Relaxed structures: MgTiO3

Films of MgTiO3 with (0001) faces were cut to different thicknesses. Each has the bulk's composition, and bare surfaces. The in-plane lattice was held at the bulk's, and all atoms relaxed.

The (0001) surface of MgTiO3 (R-3), 4.6 Å film, relaxed in r2SCAN:
10
Lattice="5.0537 0 0 -2.5269 4.3767 0 0 0 17.0184" pbc="T T F"
Mg 0 2.918 6.95
O 1.614 0.131 7.42
O 4.133 1.332 7.42
O 1.834 2.913 7.42
Ti 0 0 8.43
Ti 2.527 1.459 8.588
O 3.448 0.127 9.598
O 0.913 1.327 9.598
O 3.22 2.922 9.598
Mg 0 2.918 10.069

The (0001) surface of MgTiO3 (R-3), 4.6 Å film, relaxed in r2SCAN+rVV10:
10
Lattice="5.0443 0 0 -2.5221 4.3685 0 0 0 17.0184" pbc="T T F"
Mg 0 2.912 6.946
O 1.611 0.132 7.419
O 4.125 1.329 7.419
O 1.831 2.908 7.419
Ti 0 0 8.443
Ti 2.522 1.456 8.575
O 3.442 0.127 9.599
O 0.911 1.324 9.599
O 3.213 2.917 9.599
Mg 0 2.912 10.073

The (0001) surface of MgTiO3 (R-3), 9.2 Å film, relaxed in r2SCAN:
20
Lattice="5.0537 0 0 -2.5269 4.3767 0 0 0 21.6363" pbc="T T F"
Mg 0 2.918 7.123
O 1.634 0.181 7.394
O 4.08 1.324 7.394
O 1.867 2.871 7.394
Ti 0 0 8.212
Ti 2.527 1.459 8.722
O 3.479 0.069 9.59
O 0.847 1.329 9.59
O 3.255 2.979 9.59
Mg 0 2.918 10.57
Mg 0 0 11.067
O -0.847 1.588 12.046
O 1.575 2.849 12.046
O -0.728 4.316 12.046
Ti 2.527 1.459 12.914
Ti 0 2.918 13.424
O 3.187 0.047 14.243
O 0.974 1.593 14.243
O 3.42 2.737 14.243
Mg 0 0 14.513

The (0001) surface of MgTiO3 (R-3), 9.2 Å film, relaxed in r2SCAN+rVV10:
20
Lattice="5.0443 0 0 -2.5221 4.3685 0 0 0 21.6363" pbc="T T F"
Mg 0 2.912 7.125
O 1.632 0.183 7.399
O 4.07 1.322 7.399
O 1.864 2.864 7.399
Ti 0 0 8.22
Ti 2.522 1.456 8.727
O 3.473 0.067 9.595
O 0.844 1.327 9.595
O 3.25 2.974 9.595
Mg 0 2.912 10.57
Mg 0 0 11.067
O -0.844 1.585 12.041
O 1.571 2.845 12.041
O -0.727 4.307 12.041
Ti 2.522 1.456 12.909
Ti 0 2.912 13.416
O 3.18 0.048 14.237
O 0.974 1.59 14.237
O 3.412 2.73 14.237
Mg 0 0 14.512

The (0001) surface of MgTiO3 (R-3), 13.9 Å film, relaxed in r2SCAN:
30
Lattice="5.0537 0 0 -2.5269 4.3767 0 0 0 26.2542" pbc="T T F"
Mg 0 2.918 7.106
O 1.633 0.179 7.39
O 4.082 1.325 7.39
O 1.865 2.873 7.39
Ti 0 0 8.217
Ti 2.527 1.459 8.71
O 3.482 0.075 9.588
O 0.851 1.323 9.588
O 3.247 2.978 9.588
Mg 0 2.918 10.549
Mg 0 0 11.095
O -0.847 1.622 12.018
O 1.545 2.832 12.018
O -0.699 4.299 12.018
Ti 2.527 1.459 12.799
Ti 0 2.918 13.455
O 3.226 0.078 14.236
O 0.981 1.544 14.236
O 3.373 2.755 14.236
Mg 0 0 15.159
Mg 2.527 1.459 15.705
O -0.721 1.399 16.667
O 1.676 3.053 16.667
O -0.955 4.301 16.667
Ti 0 2.918 17.544
Ti 0 0 18.037
O 0.662 1.504 18.864
O -1.556 3.051 18.864
O 0.894 4.198 18.864
Mg 2.527 1.459 19.148

The (0001) surface of MgTiO3 (R-3), 13.9 Å film, relaxed in r2SCAN+rVV10:
30
Lattice="5.0443 0 0 -2.5221 4.3685 0 0 0 26.2542" pbc="T T F"
Mg 0 2.912 7.115
O 1.631 0.18 7.403
O 4.073 1.323 7.403
O 1.862 2.866 7.403
Ti 0 0 8.233
Ti 2.522 1.456 8.723
O 3.476 0.074 9.601
O 0.848 1.321 9.601
O 3.242 2.974 9.601
Mg 0 2.912 10.556
Mg 0 0 11.102
O -0.843 1.618 12.02
O 1.542 2.83 12.02
O -0.699 4.289 12.02
Ti 2.522 1.456 12.801
Ti 0 2.912 13.453
O 3.221 0.079 14.234
O 0.98 1.539 14.234
O 3.365 2.75 14.234
Mg 0 0 15.152
Mg 2.522 1.456 15.698
O -0.72 1.395 16.653
O 1.674 3.048 16.653
O -0.954 4.294 16.653
Ti 0 2.912 17.532
Ti 0 0 18.021
O 0.66 1.503 18.851
O -1.551 3.046 18.851
O 0.891 4.189 18.851
Mg 2.522 1.456 19.14

The (0001) surface of MgTiO3 (R-3), 18.5 Å film, relaxed in r2SCAN:
40
Lattice="5.0537 0 0 -2.5269 4.3767 0 0 0 30.8721" pbc="T T F"
Mg 0 2.918 7.102
O 1.633 0.179 7.385
O 4.082 1.325 7.385
O 1.865 2.873 7.385
Ti 0 0 8.213
Ti 2.527 1.459 8.706
O 3.482 0.075 9.583
O 0.851 1.323 9.583
O 3.248 2.978 9.583
Mg 0 2.918 10.544
Mg 0 0 11.09
O -0.847 1.621 12.014
O 1.546 2.833 12.014
O -0.699 4.299 12.014
Ti 2.527 1.459 12.802
Ti 0 2.918 13.444
O 3.219 0.078 14.234
O 0.985 1.55 14.234
O 3.377 2.749 14.234
Mg 0 0 15.141
Mg 2.527 1.459 15.731
O -0.692 1.381 16.638
O 1.677 3.086 16.638
O -0.985 4.286 16.638
Ti 0 2.918 17.428
Ti 0 0 18.07
O 0.699 1.536 18.858
O -1.546 3.003 18.858
O 0.847 4.214 18.858
Mg 2.527 1.459 19.782
Mg 0 2.918 20.328
O 1.676 0.135 21.289
O 4.098 1.384 21.289
O 1.806 2.857 21.289
Ti 0 0 22.166
Ti 2.527 1.459 22.66
O 3.498 0.134 23.487
O 0.894 1.28 23.487
O 3.189 2.963 23.487
Mg 0 2.918 23.77

The (0001) surface of MgTiO3 (R-3), 18.5 Å film, relaxed in r2SCAN+rVV10:
40
Lattice="5.0443 0 0 -2.5221 4.3685 0 0 0 30.8721" pbc="T T F"
Mg 0 2.912 7.118
O 1.631 0.18 7.406
O 4.073 1.323 7.406
O 1.862 2.866 7.406
Ti 0 0 8.236
Ti 2.522 1.456 8.726
O 3.476 0.074 9.604
O 0.848 1.321 9.604
O 3.242 2.974 9.604
Mg 0 2.912 10.559
Mg 0 0 11.105
O -0.843 1.617 12.024
O 1.543 2.83 12.024
O -0.7 4.29 12.024
Ti 2.522 1.456 12.811
Ti 0 2.912 13.45
O 3.215 0.079 14.24
O 0.983 1.545 14.24
O 3.368 2.745 14.24
Mg 0 0 15.141
Mg 2.522 1.456 15.732
O -0.693 1.377 16.632
O 1.676 3.08 16.632
O -0.983 4.28 16.632
Ti 0 2.912 17.422
Ti 0 0 18.061
O 0.7 1.535 18.848
O -1.543 2.995 18.848
O 0.843 4.207 18.848
Mg 2.522 1.456 19.767
Mg 0 2.912 20.313
O 1.674 0.135 21.268
O 4.09 1.382 21.268
O 1.802 2.851 21.268
Ti 0 0 22.146
Ti 2.522 1.456 22.636
O 3.494 0.133 23.466
O 0.891 1.276 23.466
O 3.182 2.959 23.466
Mg 0 2.912 23.754
